Relaxed structures: Be2Ge2P3As

In Be2Ge2P3As, one Be atom in 8 was replaced by B or Ga. All runs used one cell of 32 atoms, in which the atoms and the lattice relaxed.

B substituting for Be in Be2Ge2P3As (C2), 1 in 8, relaxed in r2SCAN:
32
Lattice="-2.3281 5.2098 4.6639 -2.348 -5.2684 4.7192 11.5953 0.0224 -0.0962" pbc="T T T"
Be 9.816 0.041 0.574
Ge 6.303 0.071 1.692
P 4.554 1.518 2.287
P -1.13 -1.074 2.44
Ge 8.722 2.672 2.788
Ge 8.695 -2.517 2.876
Ge 2.846 0.042 2.904
P 6.853 -1.264 3.546
P 1.087 -3.912 3.629
P 6.924 3.934 3.594
P 0.953 1.228 3.66
Be 5.256 -2.631 4.039
Be 5.257 2.611 4.006
B -0.542 -0.027 4.063
As 3.413 3.751 4.551
As -2.35 -4.074 4.732
As 3.485 -1.45 4.677
As -2.271 1.096 4.661
Be 1.651 -2.596 5.247
Be 7.489 -0.034 5.204
Be 1.636 2.544 5.259
P 0.001 -1.205 5.579
P 5.793 -3.924 5.687
P 5.894 1.367 5.667
P 0.048 3.939 5.704
Ge -1.728 -2.577 6.51
Ge 4.106 0.049 6.46
Ge -1.722 2.655 6.474
P 8.087 -1.153 6.934
P 2.326 1.457 6.984
Ge 0.554 0.05 7.492
Be -2.892 -0.048 8.757

B substituting for Be in Be2Ge2P3As (C2), 1 in 8, relaxed in PBEsol:
32
Lattice="-2.3173 5.1864 4.6432 -2.3382 -5.2471 4.7003 11.5457 0.0235 -0.095" pbc="T T T"
Be 9.77 0.039 0.577
Ge 6.27 0.073 1.682
P 4.531 1.532 2.277
P -1.126 -1.056 2.427
Ge 8.686 2.662 2.775
Ge 8.658 -2.504 2.866
Ge 2.837 0.043 2.893
P 6.814 -1.256 3.542
P 1.075 -3.896 3.631
P 6.889 3.917 3.596
P 0.945 1.225 3.655
Be 5.238 -2.621 4.022
B -0.545 -0.027 4.043
Be 5.239 2.599 3.988
As 3.396 3.711 4.529
As -2.265 1.074 4.642
As -2.341 -4.079 4.714
As 3.472 -1.463 4.662
Be 1.639 -2.583 5.228
Be 7.456 -0.035 5.181
Be 1.627 2.528 5.237
P 0.007 -1.203 5.547
P 5.771 -3.909 5.65
P 5.88 1.363 5.629
P 0.058 3.923 5.664
Ge 4.096 0.05 6.438
Ge -1.711 2.644 6.448
Ge -1.72 -2.567 6.484
P 8.054 -1.131 6.904
P 2.32 1.466 6.953
Ge 0.555 0.05 7.462
Be -2.874 -0.051 8.72

Ga substituting for Be in Be2Ge2P3As (C2), 1 in 8, relaxed in r2SCAN:
32
Lattice="-2.3566 5.2645 4.7426 -2.3588 -5.2654 4.7426 11.7663 0.0024 -0.0601" pbc="T T T"
Be 9.938 0.02 0.52
Ge 6.505 0.073 1.789
P 10.542 -1.214 2.196
P 4.737 1.492 2.342
Ge 8.791 2.745 2.841
Ge 8.773 -2.599 2.877
Ge 2.983 0.057 2.889
P 6.993 -1.281 3.64
P 1.23 1.442 3.638
P 6.973 4.003 3.612
P 1.105 -3.917 3.676
Be 5.339 -2.631 4.086
Ga -0.55 0.011 4.119
Be 5.344 2.633 4.086
As -2.352 -4.088 4.737
As 3.522 -1.445 4.707
As 9.276 1.279 4.716
As 3.551 3.831 4.738
Be 1.745 -2.665 5.339
Be 7.545 -0.022 5.326
Be 1.734 2.668 5.368
P 5.944 -3.903 5.757
P 5.908 1.342 5.756
P 0.067 3.999 5.776
P 0.105 -1.351 5.901
Ge -1.797 -2.559 6.529
Ge 4.09 0.072 6.504
Ge -1.72 2.704 6.565
P -3.538 -1.122 7.122
P 2.34 1.504 7.087
Ge 0.59 0.089 7.702
Be -2.898 0.001 8.858

Ga substituting for Be in Be2Ge2P3As (C2), 1 in 8, relaxed in PBEsol:
32
Lattice="-2.346 5.2481 4.7248 -2.3469 -5.2477 4.7239 11.7161 0.0011 -0.057" pbc="T T T"
Be 9.892 0.02 0.518
Ge 6.48 0.073 1.787
P 10.493 -1.201 2.18
P 4.72 1.504 2.335
Ge 8.752 2.741 2.83
Ge 8.735 -2.594 2.868
Ge 2.975 0.056 2.878
P 6.958 -1.279 3.644
P 1.231 1.446 3.636
P 6.935 3.992 3.613
P 1.093 -3.904 3.675
Be 5.321 -2.625 4.071
Ga -0.544 0.01 4.102
Be 5.327 2.622 4.072
As -2.338 -4.095 4.718
As 3.51 -1.461 4.688
As 9.224 1.263 4.702
As 3.539 3.801 4.725
Be 1.737 -2.661 5.318
Be 7.507 -0.027 5.312
Be 1.724 2.661 5.351
P 5.928 -3.888 5.722
P 5.888 1.337 5.723
P 0.074 3.99 5.74
P 0.12 -1.352 5.875
Ge -1.788 -2.549 6.503
Ge 4.067 0.073 6.479
Ge -1.711 2.697 6.54
P -3.519 -1.099 7.097
P 2.329 1.52 7.063
Ge 0.591 0.09 7.678
Be -2.88 0.001 8.823
